Relaxed structures: CoNi3Al4

Biaxial strain was applied to CoNi3Al4 in the (0001) plane. Positive strain is tensile. Indices refer to the conventional cell of the ordered crystal (R-3m). On the cubic axes of the simpler crystal in which Co and Ni aren't told apart, (0001) is of the type {111}. The atoms and the rest of the lattice relaxed, so that the only stress is the imposed one.

CoNi3Al4 (R-3m), -1.5% biaxial strain in the (0001) plane, relaxed in PBEsol (VASP):
{"group": "R-3m", "cell": {"a": 3.973, "c": 19.975}, "sites": [["Al", "6c", 0, 0, 0.1253], ["Al", "6c", 0, 0, 0.3754], ["Co", "3b", 0, 0, 0.5], ["Ni", "3a", 0, 0, 0], ["Ni", "6c", 0, 0, 0.2485]]}

CoNi3Al4 (R-3m), +1.5% biaxial strain in the (0001) plane, relaxed in PBEsol (VASP):
{"group": "R-3m", "cell": {"a": 4.094, "c": 19.663}, "sites": [["Al", "6c", 0, 0, 0.1253], ["Al", "6c", 0, 0, 0.3754], ["Co", "3b", 0, 0, 0.5], ["Ni", "3a", 0, 0, 0], ["Ni", "6c", 0, 0, 0.2488]]}

CoNi3Al4 (R-3m), +3% biaxial strain in the (0001) plane, relaxed in PBEsol (VASP):
{"group": "R-3m", "cell": {"a": 4.155, "c": 19.544}, "sites": [["Al", "6c", 0, 0, 0.1253], ["Al", "6c", 0, 0, 0.3754], ["Co", "3b", 0, 0, 0.5], ["Ni", "3a", 0, 0, 0], ["Ni", "6c", 0, 0, 0.2489]]}

CoNi3Al4 (R-3m), +3% biaxial strain in the (0001) plane, other dimensions held, relaxed in PBEsol (VASP):
{"group": "R-3m", "cell": {"a": 4.155, "c": 19.805}, "sites": [["Al", "6c", 0, 0, 0.1254], ["Al", "6c", 0, 0, 0.3754], ["Co", "3b", 0, 0, 0.5], ["Ni", "3a", 0, 0, 0], ["Ni", "6c", 0, 0, 0.2488]]}
